Relaxed structures: MnRh5Cu2

In MnRh5Cu2, every Cu atom was replaced by Co, Ag or Au. Each began in the structure of MnRh5Cu2, and the atoms and the lattice relaxed within its symmetry.

MnRh5Cu2 (I4/mmm), spin-polarized, relaxed in PBEsol:
{"group": "I4/mmm", "cell": {"a": 3.765, "c": 14.44}, "sites": [["Cu", "4e", 0, 0, 0.2499], ["Mn", "2a", 0, 0, 0], ["Rh", "2b", 0, 0, 0.5], ["Rh", "8g", 0, 0.5, 0.1246]]}

MnRh5Co2 (I4/mmm), spin-polarized, relaxed in r2SCAN (doubtful):
{"group": "I4/mmm", "cell": {"a": 3.786, "c": 14.785}, "sites": [["Co", "4e", 0, 0, 0.2485], ["Mn", "2a", 0, 0, 0], ["Rh", "2b", 0, 0, 0.5], ["Rh", "8g", 0, 0.5, 0.1318]]}

MnRh5Ag2 (I4/mmm), spin-polarized, not the ground state, relaxed in r2SCAN:
{"group": "I4/mmm", "cell": {"a": 3.844, "c": 15.776}, "sites": [["Ag", "4e", 0, 0, 0.2499], ["Mn", "2a", 0, 0, 0], ["Rh", "2b", 0, 0, 0.5], ["Rh", "8g", 0, 0.5, 0.115]]}

MnRh5Au2 (I4/mmm), spin-polarized, not the ground state, relaxed in r2SCAN:
{"group": "I4/mmm", "cell": {"a": 3.869, "c": 15.647}, "sites": [["Au", "4e", 0, 0, 0.2503], ["Mn", "2a", 0, 0, 0], ["Rh", "2b", 0, 0, 0.5], ["Rh", "8g", 0, 0.5, 0.1153]]}

MnRh5Ag2 (I4/mmm), held on the lattice of MnRh5Cu2, spin-polarized, relaxed in PBEsol:
{"group": "I4/mmm", "cell": {"a": 3.766, "c": 14.439}, "sites": [["Ag", "4e", 0, 0, 0.25], ["Mn", "2a", 0, 0, 0], ["Rh", "2b", 0, 0, 0.5], ["Rh", "8g", 0, 0.5, 0.1162]]}

MnRh5Ag2 (I4/mmm), held on the lattice of MnRh5Cu2, spin-polarized, relaxed in r2SCAN (doubtful):
{"group": "I4/mmm", "cell": {"a": 3.799, "c": 14.66}, "sites": [["Ag", "4e", 0, 0, 0.2498], ["Mn", "2a", 0, 0, 0], ["Rh", "2b", 0, 0, 0.5], ["Rh", "8g", 0, 0.5, 0.1165]]}
